Orthorhombic Ni3RhAl6 from first principles

Ni3RhAl6 was built from Co2Al3 (I4/mmm) by replacing Co by Ni, then replacing 25% of the Ni by Rh in an ordered pattern.

How was it computed?
Our DFT code relaxed the cell in r2SCAN, with our DFT code's soft PAW datasets, plane waves to 500 eV, Gaussian smearing of 0.1 eV. A copy was also relaxed with PBEsol (our DFT code) and the machine-learned potential MACE-MPA-0.

Computing times, on virtual CPUs of a shared AMD EPYC server
Method | k-points | One run
r2SCAN (our DFT code) | 8×8×8 | 2.1 min on 1 CPU
PBEsol (our DFT code) | 8×8×8 | 79 s on 1 CPU
TPSS (VASP) | 8×8×8 | not given
MACE-MPA-0 | n/a | under 1 s on 1 CPU
One run is the wall time to compute the 10-atom cell from scratch, at fixed geometry with those k-points, plus any analysis of its bands, orbitals and charges, which differs between methods.

The properties listed below are for a state with no moment on Ni. The density of states is a broadened average over interpolated bands, and can be 20% or more from the value at the Fermi level itself.

What does the calculation predict?
Property | r2SCAN | PBEsol | MACE-MPA-0
Formation energy (eV/atom) | −0.624 | −0.601 | −0.590
Volume per atom (Å³) | 12.83 | 12.83 | 13.01
Bulk modulus (GPa) | n/a | 156 | 156
Density of states within 0.4 eV of E_F (states/eV per atom) | 0.33 | 0.35 | n/a

It has no band gap in r2SCAN, and the states at the Fermi level are mainly Ni d and Al p.

What is known of its stability?
At 0 K, r2SCAN finds no imaginary vibration at the zone centre. Its r2SCAN energy of mixing from Ni2Al3 and Rh2Al3 in the I4/mmm structure is +11 meV/atom.

Where are the atoms?
data_Ni3RhAl6
_symmetry_space_group_name_H-M 'Amm2'
_symmetry_Int_Tables_number 38
_cell_length_a 4.273
_cell_length_b 4.272
_cell_length_c 14.052
_cell_angle_alpha 90
_cell_angle_beta 90
_cell_angle_gamma 90
loop_
_atom_site_label
_atom_site_fract_x
_atom_site_fract_y
_atom_site_fract_z
Al1 0 0 0.9983
Al2 0.5 0 0.4985
Al3 0 0 0.8097
Al4 0.5 0 0.3103
Al5 0.5 0 0.6931
Al6 0 0 0.1931
Rh1 0 0 0.6023
Ni1 0.5 0 0.1034
Ni2 0.5 0 0.8953
Ni3 0 0 0.396